Relaxed structures: Ba2PdS

The S and Pd atoms of Ba2PdS were arranged in different patterns on the sites that they share. All patterns used one cell of 16 atoms with 8 of these sites, and the atoms and the lattice relaxed.

Ba2PdS (R-3m), relaxed in PBEsol (Quantum ESPRESSO):
{"group": "R-3m", "cell": {"a": 4.474, "c": 22.427}, "sites": [["Ba", "6c", 0, 0, 0.2483], ["Pd", "3a", 0, 0, 0], ["S", "3b", 0, 0, 0.5]]}

Ba2PdS (P4/mmm), relaxed in HSE06 (VASP):
{"group": "P4/mmm", "cell": {"a": 4.564, "c": 6.443}, "sites": [["Ba", "1b", 0, 0, 0.5], ["Ba", "1c", 0.5, 0.5, 0], ["Pd", "1d", 0.5, 0.5, 0.5], ["S", "1a", 0, 0, 0]]}

Ba2PdS (P4/mmm), relaxed in PBEsol (Quantum ESPRESSO):
{"group": "P4/mmm", "cell": {"a": 4.488, "c": 6.329}, "sites": [["Ba", "1b", 0, 0, 0.5], ["Ba", "1c", 0.5, 0.5, 0], ["Pd", "1d", 0.5, 0.5, 0.5], ["S", "1a", 0, 0, 0]]}

Ba2PdS (P4/mmm), relaxed in r2SCAN (VASP):
{"group": "P4/mmm", "cell": {"a": 4.554, "c": 6.431}, "sites": [["Ba", "1b", 0, 0, 0.5], ["Ba", "1c", 0.5, 0.5, 0], ["Pd", "1d", 0.5, 0.5, 0.5], ["S", "1a", 0, 0, 0]]}

Ba2PdS (Imma), relaxed in PBEsol (Quantum ESPRESSO):
{"group": "Imma", "cell": {"a": 8.96, "b": 12.724, "c": 9.033}, "sites": [["Ba", "4e", 0, 0.25, 0.0003], ["Ba", "4e", 0, 0.25, 0.5068], ["Ba", "8g", 0.25, 0.0016, 0.75], ["Pd", "4b", 0, 0, 0.5], ["Pd", "4c", 0.25, 0.25, 0.25], ["S", "4a", 0, 0, 0], ["S", "4d", 0.25, 0.25, 0.75]]}

Ba2PdS (Imma), relaxed in r2SCAN (VASP):
{"group": "Imma", "cell": {"a": 9.094, "b": 12.905, "c": 9.155}, "sites": [["Ba", "4e", 0, 0.25, 0.5066], ["Ba", "4e", 0, 0.25, 0.9995], ["Ba", "8g", 0.25, 0.0018, 0.75], ["Pd", "4b", 0, 0, 0.5], ["Pd", "4c", 0.25, 0.25, 0.25], ["S", "4a", 0, 0, 0], ["S", "4d", 0.25, 0.25, 0.75]]}

Ba2PdS (Fd-3m), relaxed in PBEsol (Quantum ESPRESSO):
{"group": "Fd-3m", "origin": 2, "cell": {"a": 12.754}, "sites": [["Ba", "32e", 0.0017, 0.0017, 0.2483], ["Pd", "16d", 0, 0, 0.5], ["S", "16c", 0, 0, 0]]}

Ba2PdS (Fd-3m), relaxed in r2SCAN (VASP):
{"group": "Fd-3m", "origin": 2, "cell": {"a": 12.934}, "sites": [["Ba", "32e", 0.0018, 0.0018, 0.7482], ["Pd", "16c", 0, 0, 0], ["S", "16d", 0, 0, 0.5]]}
